Relaxed structures: VNbMo2O10

One point defect at a time was put into VNbMo2O10: O interstitial; Nb interstitial; H interstitial. The perfect cell has 28 atoms. Its lattice was held, and the atoms relaxed.

A neutral O interstitial in VNbMo2O10 (P4mm), 28-atom cell, spin-polarized, relaxed in r2SCAN:
29
Lattice="-6.8604 0 -4.0639 6.8604 0 -4.0639 0 -6.8604 -4.0639" pbc="T T T"
O 0.05 -6.811 -11.307
Mo -3.351 -6.787 -10.092
Mo 3.449 -6.835 -10.09
Mo 0.025 -3.411 -10.09
O -4.853 -6.808 -9.16
O -1.857 -6.787 -9.159
O 1.955 -6.835 -9.157
O 4.951 -6.814 -9.158
O 0.026 -4.906 -9.157
O 0.046 -1.91 -9.158
V 0.049 -6.812 -8.764
Nb 3.48 -3.381 -7.791
O 0.048 -6.813 -7.157
O -3.318 -5.459 -7.146
Nb -3.382 -3.382 -7.064
O -1.306 -3.444 -7.146
O 3.558 -5.327 -7.01
O 1.533 -3.303 -7.01
Mo 0.073 -3.351 -6.028
O 0.052 -4.853 -5.096
O -4.218 -4.218 -5.115
O -2.543 -2.543 -5.112
O 0.074 -1.857 -5.096
V 0.049 -6.811 -4.778
O 3.477 -3.383 -4.734
O 1.402 -3.318 -3.082
O 3.416 -1.306 -3.082
O -1.437 -3.461 -2.942
O -3.461 -1.437 -2.942

A neutral O interstitial in VNbMo2O10 (P4mm), 28-atom cell, spin-polarized, relaxed in PBEsol:
29
Lattice="-6.8398 0 -4.0343 6.8398 0 -4.0343 0 -6.8398 -4.0343" pbc="T T T"
O 0.049 -6.791 -11.212
Mo -3.344 -6.769 -10.008
Mo 3.442 -6.813 -10.008
Mo 0.026 -3.398 -10.008
O -4.863 -6.789 -9.089
O -1.83 -6.775 -9.088
O 1.928 -6.807 -9.088
O 4.96 -6.793 -9.089
O 0.033 -4.912 -9.088
O 0.046 -1.879 -9.089
V 0.049 -6.791 -8.717
Nb 3.469 -3.371 -7.718
O 0.049 -6.791 -7.109
O -3.304 -5.447 -7.102
O -1.296 -3.438 -7.102
O 3.545 -5.307 -6.961
Nb -3.371 -3.371 -6.996
O 1.532 -3.295 -6.961
Mo 0.071 -3.344 -5.974
O 0.051 -4.863 -5.055
O -4.208 -4.208 -5.092
O -2.534 -2.534 -5.091
O 0.065 -1.83 -5.054
V 0.049 -6.791 -4.744
O 3.468 -3.372 -4.709
O 1.393 -3.304 -3.068
O 3.402 -1.296 -3.068
O -1.436 -3.448 -2.926
O -3.448 -1.436 -2.926

A neutral Nb interstitial in VNbMo2O10 (P4mm), 28-atom cell, spin-polarized, relaxed in r2SCAN:
29
Lattice="-6.8604 0 -4.0639 6.8604 0 -4.0639 0 -6.8604 -4.0639" pbc="T T T"
O 0.423 -6.438 -11.213
Mo 3.501 -6.826 -9.356
Mo 0.035 -3.359 -9.356
O -0.11 -5.081 -8.883
O 5.206 -6.771 -8.806
O 0.089 -1.654 -8.806
O 3.481 -5.349 -7.576
O -1.631 -3.459 -7.611
O 1.511 -3.379 -7.576
Nb -3.673 -3.673 -7.277
Nb 3.442 -3.419 -7.051
O 5.519 -3.268 -6.72
O 3.592 -1.341 -6.72
O -3.406 -5.404 -6.584
Mo -0.087 -3.509 -6.64
O -5.404 -3.406 -6.584
O 1.903 -6.856 -5.641
O 0.005 -4.958 -5.641
O -0.201 -2.086 -5.504
O -2.086 -0.201 -5.504
V -0.029 -0.029 -5.167
O 3.033 -3.828 -5.103
O -2.996 -2.996 -5.017
O 1.779 -0.11 -4.819
V 0.19 -6.671 -4.703
Nb -1.778 -1.778 -3.996
O 3.401 -1.631 -3.547
O -0.493 -0.493 -3.391
Mo 3.351 -0.087 -2.576

A neutral Nb interstitial in VNbMo2O10 (P4mm), 28-atom cell, spin-polarized, relaxed in PBEsol (doubtful):
29
Lattice="-6.8398 0 -4.0343 6.8398 0 -4.0343 0 -6.8398 -4.0343" pbc="T T T"
O 0.366 -6.473 -11.112
Mo 3.491 -6.81 -9.279
Mo 0.03 -3.348 -9.279
O -0.124 -5.129 -8.868
O 5.213 -6.725 -8.78
O 0.114 -1.627 -8.78
O -1.62 -3.479 -7.577
O 3.452 -5.33 -7.549
O 1.51 -3.388 -7.549
Nb -3.65 -3.65 -7.234
Nb 3.425 -3.414 -7.011
O 5.501 -3.235 -6.678
O 3.605 -1.339 -6.678
Mo -0.079 -3.502 -6.572
O -3.419 -5.385 -6.514
O -5.385 -3.419 -6.514
O 1.885 -6.801 -5.573
O 0.038 -4.955 -5.573
O -0.188 -2.051 -5.445
O -2.051 -0.188 -5.445
O 3.026 -3.814 -5.106
O -2.976 -2.976 -4.988
V -0.041 -0.041 -5.012
O 1.711 -0.124 -4.834
V 0.181 -6.659 -4.668
Nb -1.75 -1.75 -4.011
O 3.361 -1.62 -3.542
O -0.453 -0.453 -3.297
Mo 3.338 -0.079 -2.538

A neutral H interstitial in VNbMo2O10 (P4mm), 28-atom cell, spin-polarized, relaxed in r2SCAN:
29
Lattice="-6.8604 0 -4.0639 6.8604 0 -4.0639 0 -6.8604 -4.0639" pbc="T T T"
O 0.037 -6.823 -11.324
Mo -3.371 -6.823 -10.125
Mo 3.408 -6.799 -10.095
Mo 0.062 -3.453 -10.095
O -4.876 -6.832 -9.203
O -1.892 -6.819 -9.154
O 4.93 -6.828 -9.199
O 0.033 -1.931 -9.199
O 1.957 -6.756 -9.083
O 0.104 -4.903 -9.083
V 0.034 -6.826 -8.758
Nb 3.502 -3.358 -7.528
Nb -3.436 -3.436 -7.422
O 0.007 -6.853 -7.15
O -3.433 -5.439 -7.19
O 3.529 -5.41 -7.111
O 1.451 -3.331 -7.111
O 5.457 -3.598 -6.997
O -1.458 -3.397 -7.05
O 3.263 -1.404 -6.997
Mo 0.037 -3.371 -6.061
O -3.749 -3.749 -5.174
O 0.029 -4.876 -5.139
O 3.438 -3.422 -5.13
O 0.041 -1.892 -5.09
V 0.032 -6.828 -4.803
H -2.312 -2.312 -4.367
O 1.422 -3.433 -3.126
O 3.464 -1.458 -2.986

A neutral H interstitial in VNbMo2O10 (P4mm), 28-atom cell, spin-polarized, relaxed in PBEsol:
29
Lattice="-6.8398 0 -4.0343 6.8398 0 -4.0343 0 -6.8398 -4.0343" pbc="T T T"
O 0.036 -6.804 -11.226
Mo -3.361 -6.811 -10.038
Mo 3.409 -6.776 -10.014
Mo 0.064 -3.431 -10.014
O -4.879 -6.815 -9.127
O -1.868 -6.813 -9.078
O 4.939 -6.8 -9.123
O 0.04 -1.901 -9.123
O 1.934 -6.743 -9.026
O 0.096 -4.906 -9.026
V 0.034 -6.806 -8.709
Nb 3.482 -3.357 -7.456
Nb -3.432 -3.432 -7.361
O -3.417 -5.423 -7.156
O 0.015 -6.825 -7.098
O 3.525 -5.396 -7.059
O 1.444 -3.315 -7.059
O -1.464 -3.388 -7.004
O 5.432 -3.547 -6.944
O 3.293 -1.408 -6.944
Mo 0.029 -3.361 -6.004
O -3.74 -3.74 -5.155
O 0.025 -4.879 -5.093
O 3.422 -3.418 -5.109
O 0.027 -1.868 -5.044
V 0.034 -6.806 -4.768
H -2.312 -2.312 -4.365
O 1.417 -3.417 -3.122
O 3.452 -1.464 -2.969
